Computed properties of RuMo2Si6 (P-3m1)

This crystal was derived from RuCo2Si6 (P-3m1; itself made from CoSi2 by substitution) by replacing Co by Mo.

Method
The geometry is from r2SCAN (VASP, 450 eV cutoff) under symmetry constraints. Values from PBEsol (VASP) and the machine-learned potential MACE-MPA-0 follow a separate relaxation.

Computing times, on virtual CPUs of a shared Intel Xeon server
Method | k-points | One run
r2SCAN (VASP) | 10×10×4 | not given
r2SCAN (GPAW) | 10×10×4 | 3.3 min on 8 CPUs
PBEsol (VASP) | 10×10×4 | not given
rSCAN (VASP) | 10×10×4 | not given
MACE-MPA-0 | n/a | under 1 s on 1 CPU
One run is the wall time to compute the 9-atom cell from scratch, at fixed geometry with those k-points, plus any analysis of its bands, orbitals and charges, which differs between methods.

The cell's proportions changed by 27% as it relaxed. A machine-learned potential finds that this structure, once disturbed, distorts and gains at least 87 meV per atom. The density of states is a broadened average over interpolated bands, and can be 20% or more from the value at the Fermi level itself.

Structure
data_RuMo2Si6
_symmetry_space_group_name_H-M 'P-3m1'
_symmetry_Int_Tables_number 164
_cell_length_a 3.66
_cell_length_b 3.66
_cell_length_c 11.874
_cell_angle_alpha 90
_cell_angle_beta 90
_cell_angle_gamma 120
loop_
_atom_site_label
_atom_site_fract_x
_atom_site_fract_y
_atom_site_fract_z
Si1 0.6667 0.3333 0.4511
Si2 0.3333 0.6667 0.1011
Si3 0 0 0.2053
Mo1 0.3333 0.6667 0.3281
Ru1 0 0 0

Properties
Property | r2SCAN | PBEsol | MACE-MPA-0
Formation energy (eV/atom) | −0.096 | −0.165 | −0.130
Volume per atom (Å³) | 15.31 | 15.16 | 14.87
Density of states at E_F (states/eV per atom) | 0.51 | 0.53 | n/a

It has no band gap in r2SCAN.

Stability
At 0 K, MACE-MPA-0 finds almost no stiffness against one strain.